YInAl2O6 (P-3m1)

YInAl2O6 was derived from ScInAl2O6 (P-3m1; itself made from InGaO3 by substitution) by replacing Sc by Y.

Structure relaxed by PBEsol in the program VASP. Also run on that structure: G0W0@PBE (VASP) and r2SCAN (GPAW). Relaxed separately: the machine-learned potential MACE-MPA-0.

Computing times, on virtual CPUs of a shared Intel Xeon server
Method | k-points | One run
PBEsol (VASP) | 9×9×2 | not given
r2SCAN (GPAW) | 9×9×2 | 4.4 min on 4 CPUs
HSE06 (VASP) | 5×5×1 | not given
G0W0@PBE (VASP) | 4×4×1 | not given
MACE-MPA-0 | n/a | under 1 s on 1 CPU
One run is the wall time to compute the 10-atom cell from scratch, at fixed geometry with those k-points, plus any analysis of its bands, orbitals and charges, which differs between methods.

The G0W0@PBE k-mesh misses a band edge, which was reached by a step of 0.17 eV along the PBEsol bands.

Property | Method and value
Band gap (eV) | PBEsol gives 2.62, G0W0@PBE gives 4.45, r2SCAN gives 3.33
Formation energy (eV/atom) | PBEsol gives −2.857, MACE-MPA-0 gives −2.885
Volume per atom (Å³) | PBEsol gives 11.30, MACE-MPA-0 gives 11.68
Mean static permittivity | PBEsol gives 12.3
Bulk modulus (GPa) | PBEsol gives 190, MACE-MPA-0 gives 174
Harmonic-mean electron mass (m_e) | PBEsol gives 0.400, r2SCAN gives 0.440
Harmonic-mean hole mass (m_e) | PBEsol gives 1.62, r2SCAN gives 1.67

In PBEsol the gap is indirect; the valence edge is mainly O p.

At 0 K, PBEsol finds no imaginary vibration at the zone centre, though MACE-MPA-0 finds it unstable, with imaginary vibration in a supercell of 40 atoms (down to 61i cm⁻¹).

The crystal is trigonal, P-3m1 (No. 164), with a = 3.345 Å, c = 11.661 Å. Its sites are O 2d (2/3, 1/3, 0.4064), 2d (2/3, 1/3, 0.0895), 2c (0, 0, 0.2502); Al 2d (2/3, 1/3, 0.2491); Y 1b (0, 0, 1/2); In 1a (0, 0, 0). Y has 6 O at 2.22 Å; Al has 5 O at 1.83 to 1.93 Å; In has 6 O at 2.19 Å.